Relaxed structures: HfZrPtS6

In HfZrPtS6, every Hf atom was replaced by Ti or V. Each began in the structure of HfZrPtS6, and the atoms and the lattice relaxed within its symmetry.

HfZrPtS6 (P3m1), relaxed in rev-vdW-DF2 (VASP):
{"group": "P3m1", "cell": {"a": 3.607, "c": 16.741}, "sites": [["Hf", "1a", 0, 0, 0.326], ["Pt", "1a", 0, 0, 0.9997], ["S", "1b", "1/3", "2/3", 0.0719], ["S", "1b", "1/3", "2/3", 0.4129], ["S", "1b", "1/3", "2/3", 0.7631], ["S", "1c", "2/3", "1/3", 0.2388], ["S", "1c", "2/3", "1/3", 0.5858], ["S", "1c", "2/3", "1/3", 0.9274], ["Zr", "1a", 0, 0, 0.6744]]}

TiZrPtS6 (P3m1), relaxed in rev-vdW-DF2 (VASP):
{"group": "P3m1", "cell": {"a": 3.545, "c": 16.527}, "sites": [["Pt", "1a", 0, 0, 0.0042], ["S", "1b", "1/3", "2/3", 0.0794], ["S", "1b", "1/3", "2/3", 0.4075], ["S", "1b", "1/3", "2/3", 0.7623], ["S", "1c", "2/3", "1/3", 0.2428], ["S", "1c", "2/3", "1/3", 0.5792], ["S", "1c", "2/3", "1/3", 0.9289], ["Ti", "1a", 0, 0, 0.3253], ["Zr", "1a", 0, 0, 0.6706]]}

VZrPtS6 (P3m1), spin-polarized, unstable to distortion according to a learned potential, relaxed in rev-vdW-DF2 (VASP):
{"group": "P3m1", "cell": {"a": 3.515, "c": 16.279}, "sites": [["Pt", "1a", 0, 0, 0.0084], ["S", "1b", "1/3", "2/3", 0.0855], ["S", "1b", "1/3", "2/3", 0.4045], ["S", "1b", "1/3", "2/3", 0.762], ["S", "1c", "2/3", "1/3", 0.2425], ["S", "1c", "2/3", "1/3", 0.5744], ["S", "1c", "2/3", "1/3", 0.9307], ["V", "1a", 0, 0, 0.324], ["Zr", "1a", 0, 0, 0.668]]}

VZrPtS6 (P3m1), held on the lattice of HfZrPtS6, spin-polarized, relaxed in rev-vdW-DF2 (VASP):
{"group": "P3m1", "cell": {"a": 3.607, "c": 16.74}, "sites": [["Pt", "1a", 0, 0, 0.0116], ["S", "1b", "1/3", "2/3", 0.084], ["S", "1b", "1/3", "2/3", 0.3976], ["S", "1b", "1/3", "2/3", 0.7565], ["S", "1c", "2/3", "1/3", 0.2443], ["S", "1c", "2/3", "1/3", 0.5785], ["S", "1c", "2/3", "1/3", 0.9386], ["V", "1a", 0, 0, 0.3216], ["Zr", "1a", 0, 0, 0.6674]]}
